Relaxed structures from a DFT study of H on O's site in Al2O3 (R-3c)

They can include metastable forms and reference structures, such as a clean host or a free molecule. Learned potentials proposed many of the starting structures, and made any amorphous part.

A periodic cell (Al32HO47, charge -1), relaxed in DD-RSH-CAM:
80
Lattice="-4.7595 -8.2436 0 -9.5189 0 0 -4.7595 -2.7479 -8.6638" pbc="T T T"
Al -7.141 -4.131 -8.51
Al -14.29 -8.255 -8.421
Al -9.524 -8.255 -8.424
Al -11.904 -4.128 -8.414
O -13.339 -9.628 -7.601
O -8.611 -9.622 -7.567
O -15.926 -8.357 -7.583
O -11.171 -8.364 -7.582
O -13.552 -6.771 -7.584
O -8.806 -6.75 -7.606
O -10.984 -5.51 -7.581
O -6.224 -5.508 -7.607
O -13.564 -4.264 -7.597
O -8.793 -4.241 -7.61
O -11.174 -2.652 -7.568
O -6.408 -2.646 -7.601
Al -7.15 -6.891 -6.768
Al -9.518 -2.75 -6.758
Al -4.752 -2.772 -6.751
Al -11.904 -6.884 -6.734
Al -11.899 -9.637 -6.276
Al -14.29 -5.509 -6.275
Al -9.521 -5.5 -6.274
Al -16.698 -9.684 -6.002
O -14.883 -9.736 -5.463
O -7.934 -8.034 -5.463
O -10.246 -9.746 -5.411
O -12.616 -8.142 -5.422
O -15.208 -6.878 -5.428
O -10.454 -6.867 -5.418
O -12.642 -5.639 -5.419
O -7.875 -5.595 -5.429
O -10.243 -4.019 -5.426
O -5.515 -4.031 -5.427
O -8.041 -2.773 -5.426
Al -14.263 -8.245 -4.577
Al -9.544 -8.237 -4.56
Al -11.952 -4.09 -4.635
Al -7.153 -4.138 -4.582
H -12.012 -1.539 -4.393
Al -11.905 -6.862 -4.086
Al -7.151 -6.862 -4.119
Al -9.505 -2.769 -4.108
Al -4.808 -2.769 -4.094
O -13.546 -6.982 -3.251
O -6.414 -5.386 -3.259
O -8.593 -4.144 -3.257
O -3.849 -4.125 -3.251
O -6.437 -2.872 -3.251
O -11.009 -8.236 -3.247
O -6.183 -8.183 -3.239
O -8.801 -6.99 -3.25
O -11.181 -5.418 -3.236
O -11.095 -2.977 -3.193
O -8.793 -1.267 -3.247
O -4.176 -1.267 -3.194
Al -2.399 -1.405 -2.639
Al -9.532 -5.513 -2.406
Al -4.764 -5.51 -2.402
Al -7.152 -1.373 -2.398
Al -14.29 -8.253 -1.918
Al -9.535 -8.257 -1.904
Al -11.887 -4.148 -1.933
Al -7.151 -4.133 -1.936
O -12.638 -8.365 -1.065
O -7.871 -8.361 -1.107
O -10.252 -6.776 -1.065
O -5.491 -6.759 -1.082
O -12.83 -5.507 -1.073
O -8.063 -5.508 -1.093
O -10.237 -4.266 -1.075
O -5.5 -4.245 -1.095
O -7.877 -2.651 -1.09
O -3.12 -2.65 -1.119
O -10.442 -1.389 -1.104
O -5.712 -1.386 -1.069
Al -7.148 -6.888 -0.256
Al -9.53 -2.76 -0.258
Al -4.758 -2.759 -0.258
Al -11.902 -6.876 -0.157

A periodic cell (Al32HO47, charge -2, net moment 1 μB), relaxed in DD-RSH-CAM:
80
Lattice="-4.7595 -8.2436 0 -9.5189 0 0 -4.7595 -2.7479 -8.6638" pbc="T T T"
Al -9.55 -8.2 -8.478
Al -14.29 -8.225 -8.444
Al -11.906 -4.087 -8.417
Al -7.137 -4.113 -8.415
O -8.713 -9.575 -7.785
O -15.904 -8.274 -7.7
O -11.088 -2.64 -7.729
O -13.371 -9.6 -7.573
O -11.204 -8.322 -7.613
O -13.547 -6.74 -7.597
O -8.8 -6.745 -7.583
O -10.975 -5.479 -7.578
O -6.226 -5.497 -7.586
O -13.58 -4.241 -7.626
O -8.784 -4.228 -7.586
O -6.43 -2.607 -7.592
Al -7.126 -6.977 -6.751
Al -4.75 -2.635 -6.799
Al -11.909 -6.852 -6.743
Al -9.58 -2.738 -6.745
Al -11.945 -9.599 -6.264
Al -14.295 -5.477 -6.283
Al -9.469 -5.51 -6.257
H -12.048 -3.466 -5.996
Al -12.195 -1.826 -5.605
O -15.066 -9.81 -5.372
O -10.38 -9.632 -5.396
O -12.68 -8.135 -5.426
O -7.89 -8.138 -5.379
O -15.204 -6.893 -5.431
O -10.46 -6.862 -5.426
O -12.654 -5.669 -5.403
O -7.826 -5.621 -5.422
O -5.466 -3.996 -5.436
O -8.054 -2.733 -5.416
O -10.079 -4.086 -5.34
Al -14.319 -8.273 -4.586
Al -9.554 -8.228 -4.563
Al -11.836 -4.188 -4.581
Al -7.101 -4.103 -4.589
Al -11.934 -6.886 -4.098
Al -7.155 -6.862 -4.114
Al -9.485 -2.777 -4.079
Al -4.686 -2.696 -4.14
O -6.231 -8.254 -3.265
O -13.572 -6.994 -3.256
O -8.795 -6.945 -3.255
O -11.168 -5.394 -3.266
O -6.396 -5.373 -3.273
O -6.39 -2.85 -3.262
O -8.791 -1.26 -3.257
O -11.004 -8.21 -3.24
O -8.55 -4.123 -3.234
O -3.823 -4.132 -3.247
O -11.089 -2.878 -3.154
O -4.087 -1.184 -3.157
Al -9.516 -5.487 -2.405
Al -4.748 -5.49 -2.428
Al -7.133 -1.365 -2.402
Al -2.395 -1.374 -2.398
Al -14.274 -8.226 -1.924
Al -9.539 -8.216 -1.902
Al -11.896 -4.118 -1.933
Al -7.131 -4.109 -1.946
O -5.54 -6.73 -1.154
O -12.632 -8.357 -1.104
O -7.877 -8.337 -1.064
O -10.239 -6.723 -1.111
O -12.833 -5.469 -1.127
O -8.055 -5.482 -1.09
O -10.221 -4.213 -1.115
O -5.493 -4.209 -1.089
O -7.866 -2.635 -1.101
O -3.112 -2.623 -1.081
O -5.691 -1.383 -1.101
O -10.453 -1.345 -1.078
Al -9.518 -2.732 -0.252
Al -7.147 -6.854 -0.245
Al -4.766 -2.719 -0.237
Al -11.91 -6.83 -0.117

A periodic cell (Al32HO47, charge -3), relaxed in DD-RSH-CAM:
80
Lattice="-4.7595 -8.2436 0 -9.5189 0 0 -4.7595 -2.7479 -8.6638" pbc="T T T"
Al -9.56 -8.169 -8.498
Al -14.291 -8.229 -8.44
Al -11.908 -4.085 -8.412
Al -7.123 -4.104 -8.409
O -8.744 -9.559 -7.903
O -11.035 -2.647 -7.79
O -15.905 -8.279 -7.695
O -13.591 -4.275 -7.664
O -13.362 -9.599 -7.568
O -11.201 -8.313 -7.615
O -13.547 -6.753 -7.594
O -8.8 -6.74 -7.579
O -10.974 -5.479 -7.579
O -6.234 -5.505 -7.581
O -8.776 -4.227 -7.584
O -6.414 -2.597 -7.582
Al -4.658 -2.586 -6.844
Al -7.132 -6.994 -6.736
Al -11.914 -6.853 -6.738
Al -9.583 -2.733 -6.743
Al -11.93 -9.608 -6.255
Al -14.302 -5.469 -6.292
Al -9.468 -5.506 -6.254
H -12.127 -3.48 -6.11
Al -12.224 -1.933 -5.539
O -15.056 -9.816 -5.372
O -12.683 -8.133 -5.429
O -7.899 -8.112 -5.355
O -15.206 -6.896 -5.431
O -10.462 -6.854 -5.422
O -12.661 -5.671 -5.407
O -7.829 -5.612 -5.418
O -10.089 -4.079 -5.354
O -5.461 -4.022 -5.409
O -8.052 -2.739 -5.414
O -10.413 -9.606 -5.347
Al -14.323 -8.28 -4.591
Al -9.556 -8.23 -4.556
Al -11.866 -4.165 -4.601
Al -7.092 -4.1 -4.587
Al -4.65 -2.722 -4.152
Al -11.935 -6.876 -4.098
Al -7.163 -6.866 -4.112
Al -9.497 -2.779 -4.07
O -6.23 -8.26 -3.264
O -13.571 -6.998 -3.259
O -11.168 -5.381 -3.274
O -6.405 -5.38 -3.268
O -6.39 -2.858 -3.259
O -8.783 -1.257 -3.262
O -11.01 -8.191 -3.226
O -8.798 -6.934 -3.244
O -3.848 -4.152 -3.195
O -8.55 -4.128 -3.237
O -4.096 -1.171 -3.146
O -11 -2.867 -3.029
Al -9.52 -5.48 -2.401
Al -4.753 -5.504 -2.426
Al -7.128 -1.367 -2.408
Al -2.394 -1.388 -2.411
Al -7.13 -4.11 -1.952
Al -14.275 -8.229 -1.924
Al -9.54 -8.213 -1.897
Al -11.893 -4.111 -1.936
O -5.561 -6.724 -1.187
O -12.629 -8.368 -1.115
O -7.879 -8.331 -1.054
O -10.235 -6.716 -1.116
O -12.824 -5.459 -1.137
O -8.051 -5.481 -1.087
O -10.215 -4.232 -1.09
O -5.501 -4.202 -1.077
O -7.867 -2.644 -1.111
O -3.114 -2.617 -1.072
O -5.69 -1.394 -1.113
O -10.452 -1.324 -1.053
Al -9.519 -2.737 -0.261
Al -7.142 -6.851 -0.24
Al -4.762 -2.706 -0.235
Al -11.911 -6.826 -0.118

A periodic cell (Al32HO47, atomic moments summing to 0.5 μB), relaxed in r2SCAN:
80
Lattice="-4.7595 -8.2436 0 -9.5189 0 0 -4.7595 -2.7479 -8.6638" pbc="T T T"
Al -14.269 -8.243 -8.434
Al -9.527 -8.22 -8.437
Al -11.889 -4.122 -8.427
Al -7.141 -4.122 -8.425
O -8.606 -9.585 -7.672
O -13.356 -9.62 -7.589
O -11.168 -8.365 -7.58
O -15.921 -8.328 -7.601
O -13.543 -6.753 -7.587
O -8.787 -6.745 -7.585
O -10.977 -5.494 -7.574
O -6.201 -5.48 -7.58
O -13.521 -4.207 -7.551
O -8.791 -4.229 -7.579
O -11.156 -2.62 -7.621
O -6.407 -2.636 -7.589
Al -4.741 -2.69 -6.781
Al -11.894 -6.882 -6.738
Al -7.135 -6.837 -6.743
Al -9.525 -2.748 -6.744
Al -16.636 -9.538 -6.353
Al -11.887 -9.634 -6.26
Al -14.258 -5.486 -6.251
Al -9.526 -5.494 -6.252
H -12.779 -2.505 -5.722
O -10.2 -9.761 -5.431
O -15.02 -9.732 -5.434
O -12.619 -8.161 -5.416
O -7.859 -8.111 -5.436
O -15.193 -6.868 -5.42
O -10.43 -6.889 -5.418
O -12.625 -5.66 -5.403
O -7.863 -5.598 -5.419
O -10.271 -4.011 -5.414
O -5.459 -4.004 -5.417
O -8.062 -2.754 -5.42
Al -14.277 -8.257 -4.582
Al -9.5 -8.273 -4.586
Al -7.134 -4.12 -4.576
Al -11.928 -4.171 -4.516
Al -11.89 -6.903 -4.093
Al -7.135 -6.876 -4.099
Al -9.535 -2.767 -4.098
Al -4.73 -2.838 -4.04
O -10.964 -8.275 -3.26
O -6.217 -8.26 -3.261
O -8.784 -7 -3.257
O -6.413 -5.394 -3.253
O -8.599 -4.135 -3.254
O -8.795 -1.286 -3.259
O -4.008 -1.293 -3.277
O -13.546 -7.012 -3.25
O -11.173 -5.411 -3.244
O -11.168 -2.876 -3.228
O -6.406 -2.879 -3.247
O -3.865 -4.183 -3.12
Al -4.777 -5.55 -2.383
Al -9.519 -5.509 -2.416
Al -7.141 -1.393 -2.416
Al -2.375 -1.388 -2.409
Al -14.278 -8.266 -1.939
Al -9.515 -8.254 -1.936
Al -11.91 -4.137 -1.895
Al -7.142 -4.131 -1.924
O -12.623 -8.376 -1.104
O -7.868 -8.365 -1.091
O -10.246 -6.766 -1.099
O -5.503 -6.776 -1.104
O -12.821 -5.51 -1.076
O -8.063 -5.505 -1.088
O -10.244 -4.24 -1.082
O -5.509 -4.244 -1.056
O -7.868 -2.643 -1.08
O -3.105 -2.637 -1.067
O -10.434 -1.378 -1.078
O -5.675 -1.386 -1.095
Al -11.906 -6.88 -0.286
Al -7.142 -6.877 -0.246
Al -9.516 -2.752 -0.241
Al -4.761 -2.749 -0.235

A periodic cell (Al32HO47, charge -2, atomic moments summing to 0.5 μB), relaxed in r2SCAN:
80
Lattice="-4.7595 -8.2436 0 -9.5189 0 0 -4.7595 -2.7479 -8.6638" pbc="T T T"
Al -14.279 -8.256 -8.42
Al -9.51 -8.248 -8.407
Al -11.913 -4.122 -8.429
Al -7.13 -4.129 -8.423
O -13.599 -4.303 -7.665
O -11.085 -2.626 -7.683
O -13.314 -9.616 -7.592
O -8.59 -9.61 -7.586
O -11.154 -8.359 -7.561
O -15.928 -8.349 -7.565
O -13.553 -6.791 -7.573
O -8.811 -6.749 -7.574
O -10.992 -5.489 -7.572
O -6.242 -5.53 -7.591
O -8.787 -4.234 -7.573
O -6.384 -2.645 -7.565
Al -9.491 -2.724 -6.75
Al -11.91 -6.874 -6.718
Al -7.17 -6.865 -6.734
Al -4.673 -2.8 -6.677
Al -14.307 -5.508 -6.264
Al -16.618 -9.588 -6.231
Al -11.865 -9.637 -6.243
Al -9.559 -5.467 -6.242
O -14.851 -9.661 -5.489
O -10.231 -9.74 -5.393
O -12.591 -8.12 -5.408
O -7.901 -8.085 -5.428
O -15.216 -6.879 -5.406
O -10.442 -6.851 -5.401
O -12.647 -5.59 -5.439
O -7.919 -5.611 -5.402
O -5.623 -4.105 -5.439
O -10.309 -3.946 -5.447
O -8.054 -2.763 -5.413
Al -12.198 -3.663 -5.183
H -12.057 -2.017 -4.763
Al -14.235 -8.231 -4.573
Al -7.185 -4.142 -4.562
Al -9.536 -8.258 -4.547
Al -7.15 -6.888 -4.089
Al -11.888 -6.762 -4.08
Al -9.575 -2.76 -4.09
Al -4.752 -2.843 -4.051
O -6.22 -8.259 -3.252
O -8.613 -4.138 -3.255
O -10.992 -8.236 -3.246
O -13.557 -6.988 -3.247
O -8.785 -6.993 -3.231
O -6.44 -5.415 -3.221
O -6.43 -2.882 -3.244
O -8.785 -1.268 -3.247
O -4.07 -1.254 -3.203
O -11.143 -5.457 -3.141
O -3.937 -4.157 -3.082
O -11.081 -2.861 -3.106
Al -9.528 -5.511 -2.387
Al -4.785 -5.533 -2.364
Al -7.137 -1.381 -2.419
Al -2.39 -1.409 -2.421
Al -11.905 -4.159 -2.043
Al -14.285 -8.27 -1.928
Al -9.521 -8.257 -1.912
Al -7.147 -4.136 -1.924
O -12.631 -8.367 -1.087
O -7.867 -8.36 -1.067
O -10.223 -6.782 -1.052
O -5.495 -6.783 -1.079
O -8.052 -5.509 -1.075
O -10.244 -4.269 -1.055
O -7.878 -2.655 -1.1
O -3.111 -2.643 -1.067
O -10.447 -1.365 -1.064
O -5.692 -1.404 -1.091
O -12.827 -5.517 -1.048
O -5.535 -4.257 -1.025
Al -9.539 -2.776 -0.265
Al -11.895 -6.874 -0.232
Al -7.129 -6.884 -0.221
Al -4.752 -2.764 -0.243
